Relaxed structures: Pd2Au3Sn2

Films of Pd2Au3Sn2 with (010) faces were cut to different thicknesses. Each has the bulk's composition, and bare surfaces. Indices refer to the conventional cell of the ordered crystal (C2/m). The in-plane lattice was held at the bulk's, and all atoms relaxed.

Pd2Au3Sn2 (C2/m), relaxed in PBEsol:
{"group": "C2/m", "cell": {"a": 9.226, "b": 3.499, "c": 7.725, "beta": 92.46}, "sites": [["Au", "2a", 0, 0, 0], ["Au", "4i", 0.2103, 0.5, 0.8611], ["Pd", "4i", 0.1447, 0, 0.5814], ["Sn", "4i", 0.0736, 0.5, 0.3106]]}

The (010) surface of Pd2Au3Sn2 (C2/m), 3.5 Å film, relaxed in PBEsol:
14
Lattice="7.724 0.0003 0 -0.3955 9.2171 0 0 0 14.7493" pbc="T T F"
Sn 2.388 0.15 6.286
Sn 4.941 9.067 6.286
Pd 3.704 3.297 6.551
Pd 3.624 5.92 6.551
Au -0.198 4.609 7.083
Au 6.234 2.24 7.292
Au 1.095 6.978 7.292
Au 1.293 2.369 7.457
Au 6.036 6.848 7.457
Au 0 0 7.666
Pd 3.822 1.312 8.198
Pd 3.506 7.906 8.198
Sn 5.139 4.459 8.463
Sn 2.19 4.759 8.463

The (010) surface of Pd2Au3Sn2 (C2/m), 5.2 Å film, relaxed in PBEsol:
21
Lattice="7.724 0.0003 0 -0.3955 9.2171 0 0 0 16.4985" pbc="T T F"
Sn 2.314 0.633 6.529
Sn 5.014 8.584 6.529
Au 6.456 2.04 6.628
Au 0.872 7.177 6.628
Pd 3.162 3.25 6.712
Au -0.198 4.609 6.669
Pd 4.166 5.967 6.712
Au 0 0 8.249
Pd 4.366 1.278 8.249
Au 0.988 2.541 8.249
Sn 5.213 3.999 8.249
Sn 2.116 5.218 8.249
Au 6.34 6.676 8.249
Pd 2.962 7.939 8.249
Pd 3.162 3.25 9.787
Au -0.198 4.609 9.83
Pd 4.166 5.967 9.787
Au 6.456 2.04 9.87
Au 0.872 7.177 9.87
Sn 2.314 0.633 9.969
Sn 5.014 8.584 9.969

The (010) surface of Pd2Au3Sn2 (C2/m), 7.0 Å film, relaxed in PBEsol:
28
Lattice="7.724 0.0003 0 -0.3955 9.2171 0 0 0 18.2478" pbc="T T F"
Sn 2.345 0.652 6.637
Au 6.432 2.021 6.625
Au 0.896 7.196 6.625
Sn 4.983 8.565 6.637
Pd 3.158 3.226 6.732
Au -0.198 4.609 6.661
Pd 4.171 5.991 6.732
Au 0 0 8.179
Au 0.959 2.58 8.237
Sn 5.224 3.969 8.186
Sn 2.105 5.249 8.186
Au 6.369 6.637 8.237
Pd 4.406 1.293 8.362
Pd 2.923 7.924 8.362
Pd 3.12 3.316 9.886
Pd 4.208 5.902 9.886
Au 6.567 2.029 10.011
Au 0.761 7.189 10.011
Sn 2.302 0.64 10.061
Au -0.198 4.609 10.069
Sn 5.026 8.577 10.061
Pd 4.368 1.382 11.516
Pd 2.96 7.835 11.516
Au 0 0 11.587
Au 1.094 2.588 11.623
Sn 5.181 3.957 11.611
Sn 2.148 5.261 11.611
Au 6.234 6.629 11.623

The (010) surface of Pd2Au3Sn2 (C2/m), 8.7 Å film, relaxed in PBEsol:
35
Lattice="7.724 0.0003 0 -0.3955 9.2171 0 0 0 19.9971" pbc="T T F"
Sn 2.443 0.647 6.568
Au 6.3 2.098 6.596
Au -0.198 4.609 6.623
Au 1.029 7.119 6.596
Sn 4.886 8.57 6.568
Pd 3.293 3.196 6.751
Pd 4.035 6.021 6.751
Au 0 0 7.866
Au 0.982 2.569 8.141
Au 6.347 6.648 8.141
Sn 5.247 4.019 8.281
Sn 2.081 5.198 8.281
Pd 4.441 1.292 8.456
Pd 2.887 7.926 8.456
Sn 2.219 0.703 9.999
Au 6.715 1.888 9.999
Pd 3.077 3.295 9.999
Au -0.198 4.609 9.999
Pd 4.251 5.923 9.999
Au 0.614 7.329 9.999
Sn 5.109 8.514 9.999
Pd 4.441 1.292 11.541
Pd 2.887 7.926 11.541
Sn 5.247 4.019 11.716
Sn 2.081 5.198 11.716
Au 0.982 2.569 11.856
Au 6.347 6.648 11.856
Au 0 0 12.131
Pd 3.293 3.196 13.246
Pd 4.035 6.021 13.246
Sn 2.443 0.647 13.429
Au 6.3 2.098 13.401
Au -0.198 4.609 13.374
Au 1.029 7.119 13.401
Sn 4.886 8.57 13.429
